Al3InP2Sb2 (Fmm2)

Al3InP2Sb2 was built from In2PSb (P-4m2; itself made from In2PAs by substitution) by replacing 75% of the In by Al in an ordered pattern.

Method
The geometry is from PBEsol (VASP, 450 eV cutoff) under symmetry constraints. Values from the machine-learned potential PET-MAD-S 1.6 follow a separate relaxation.

Computing times, on virtual CPUs of a shared server
Method | k-points | One run
PBEsol (VASP) | 4×4×4 | 51 s on 1 CPU
PET-MAD-S 1.6 | n/a | under 1 s on 1 CPU
One run is the wall time to compute the 8-atom cell from scratch, at fixed geometry with those k-points, plus any analysis of its bands, orbitals and charges, which differs between methods.

The formation energy's elemental references include orthorhombic P.

Structure
The crystal is orthorhombic (Fmm2). Its primitive cell in extended XYZ format, in Å:
8
Lattice="-4.1571 4.1858 0 -4.1571 -4.1858 0 4.1571 0 5.9099" pbc="T T T"
P 0 -0.091 3.012
P -4.157 0.091 3.012
Al 2.079 0 4.269
Al -2.079 0 4.269
Al -4.157 2.093 1.683
In -4.157 -2.093 1.6
Sb -1.961 2.093 5.852
Sb 1.961 2.093 5.852

Al has 2 P at 2.40 to 2.43 and 2 Sb at 2.62 to 2.63 Å; In has 2 P at 2.60 and 2 Sb at 2.75 Å.

Stability
At 0 K, PET-MAD-S 1.6 finds no imaginary vibration in a supercell of 64 atoms.

Properties
Band gap (eV): PBEsol gives 0.43
Formation energy (eV/atom): PBEsol gives −0.226, PET-MAD-S 1.6 gives −0.373
Volume per atom (Å³): PBEsol gives 25.71, PET-MAD-S 1.6 gives 25.91
Bulk modulus (GPa): PET-MAD-S 1.6 gives 61
Harmonic-mean electron mass (m_e): PBEsol gives 0.158
Harmonic-mean hole mass (m_e): PBEsol gives 0.18

In PBEsol the gap is direct in this ordered cell; the valence edge is mainly Sb p.